Relaxed structures: W2MoO9

Biaxial strain was applied to W2MoO9 in the (001) plane. Positive strain is tensile. Indices refer to the conventional cell of the ordered crystal (Cmmm). On the hexagonal axes of the simpler crystal in which Mo and W aren't told apart, (001) is of the type {0001}. The atoms and the rest of the lattice relaxed, so that the only stress is the imposed one.

W2MoO9 (Cmmm), -1.5% biaxial strain in the (001) plane, relaxed in PBEsol (VASP):
{"group": "Cmmm", "cell": {"a": 7.296, "b": 12.605, "c": 3.809}, "sites": [["Mo", "2b", 0, 0.5, 0], ["O", "2c", 0, 0.5, 0.5], ["O", "4f", 0.25, 0.25, 0.5], ["O", "4i", 0, 0.2115, 0], ["O", "8p", 0.1804, 0.3941, 0], ["W", "4e", 0.25, 0.25, 0]]}

W2MoO9 (Cmmm), -3% biaxial strain in the (001) plane, relaxed in PBEsol (VASP):
{"group": "Cmmm", "cell": {"a": 7.185, "b": 12.413, "c": 3.816}, "sites": [["Mo", "2b", 0, 0.5, 0], ["O", "2c", 0, 0.5, 0.5], ["O", "4f", 0.25, 0.25, 0.5], ["O", "4i", 0, 0.2085, 0], ["O", "8p", 0.1843, 0.3955, 0], ["W", "4e", 0.25, 0.25, 0]]}

W2MoO9 (Cmmm), -4.5% biaxial strain in the (001) plane, relaxed in PBEsol (VASP):
{"group": "Cmmm", "cell": {"a": 7.074, "b": 12.221, "c": 3.822}, "sites": [["Mo", "2b", 0, 0.5, 0], ["O", "2c", 0, 0.5, 0.5], ["O", "4f", 0.25, 0.25, 0.5], ["O", "4i", 0, 0.2052, 0], ["O", "8p", 0.1887, 0.3971, 0], ["W", "4e", 0.25, 0.25, 0]]}

W2MoO9 (Cmmm), -4.5% biaxial strain in the (001) plane, other dimensions held, relaxed in PBEsol (VASP):
{"group": "Cmmm", "cell": {"a": 7.074, "b": 12.221, "c": 3.803}, "sites": [["Mo", "2b", 0, 0.5, 0], ["O", "2c", 0, 0.5, 0.5], ["O", "4f", 0.25, 0.25, 0.5], ["O", "4i", 0, 0.2052, 0], ["O", "8p", 0.1888, 0.3971, 0], ["W", "4e", 0.25, 0.25, 0]]}
